Relaxed structures: AgCu2Al2

Films of AgCu2Al2 were cut with (100) or (101) faces. Each has the bulk's composition, and bare surfaces. Indices refer to the conventional cell of the ordered crystal (P4/mbm). The in-plane lattice was held at the bulk's, and all atoms relaxed.

The (101) surface of AgCu2Al2 (P4/mbm), 10.3 Å film, relaxed in r2SCAN:
40
Lattice="7.1454 0 0 0 7.664 0 0 0 22.8721" pbc="T T F"
Al 5.864 5.938 6.573
Cu 2.72 2.048 6.936
Ag 0.072 0.942 7.022
Cu 4.505 0.214 7.333
Al 0.857 3.624 7.253
Al 5.047 2.637 7.598
Ag 3.486 5.015 7.631
Cu 0.877 6.071 7.787
Al 2.339 0.227 8.54
Cu 6.153 4.562 8.695
Al 6.048 7.046 9.084
Cu 2.656 2.866 9.233
Ag 0.015 2.088 9.689
Cu 4.456 1.143 9.786
Al 1.238 4.736 9.876
Al 4.776 3.568 10.379
Ag 3.635 6.188 10.432
Cu 0.937 7.174 10.499
Cu 6.247 5.463 11.146
Al 2.38 1.33 11.217
Al 5.952 0.288 11.655
Cu 2.674 3.819 11.726
Cu 4.51 2.108 12.373
Ag 0.062 3.094 12.44
Al 1.204 5.714 12.493
Al 4.81 4.546 12.996
Cu 0.883 0.475 13.086
Ag 3.588 7.193 13.183
Cu 6.228 6.416 13.639
Al 2.475 2.236 13.788
Cu 2.581 4.72 14.177
Al 5.911 1.391 14.332
Cu 4.449 3.211 15.085
Ag 7.059 4.267 15.241
Al 1.475 6.644 15.274
Cu 0.932 1.404 15.539
Al 4.43 5.658 15.619
Ag 3.645 0.676 15.85
Cu 6.293 7.233 15.936
Al 2.291 3.344 16.299

The (101) surface of AgCu2Al2 (P4/mbm), 10.3 Å film, relaxed in PBEsol:
40
Lattice="7.0826 0 0 0 7.6111 0 0 0 22.8721" pbc="T T F"
Al 5.79 5.823 6.514
Cu 2.663 1.845 6.909
Ag 0.051 0.834 7.011
Al 0.874 3.479 7.19
Cu 4.449 0.106 7.36
Al 4.97 2.537 7.558
Cu 0.895 5.917 7.608
Ag 3.495 4.983 7.74
Al 2.283 0.091 8.573
Cu 6.14 4.45 8.631
Al 6.064 6.928 9.067
Cu 2.606 2.79 9.163
Ag 7.077 2.025 9.646
Cu 4.418 1.092 9.772
Al 1.275 4.742 9.819
Al 4.693 3.562 10.308
Ag 3.609 6.165 10.533
Cu 0.935 7.13 10.602
Cu 6.206 5.378 11.129
Al 2.332 1.372 11.212
Al 5.873 0.235 11.66
Cu 2.665 3.839 11.743
Cu 4.476 2.088 12.271
Ag 0.068 3.053 12.339
Al 1.152 5.656 12.564
Cu 0.876 0.514 13.1
Al 4.817 4.475 13.053
Ag 3.536 7.193 13.226
Cu 6.148 6.428 13.709
Al 2.523 2.29 13.805
Cu 2.599 4.767 14.241
Al 5.824 1.515 14.299
Ag 7.037 4.235 15.132
Cu 4.437 3.3 15.264
Al 1.428 6.68 15.314
Cu 0.907 1.501 15.512
Al 4.415 5.738 15.683
Ag 3.592 0.772 15.861
Cu 6.204 7.373 15.963
Al 2.249 3.394 16.358
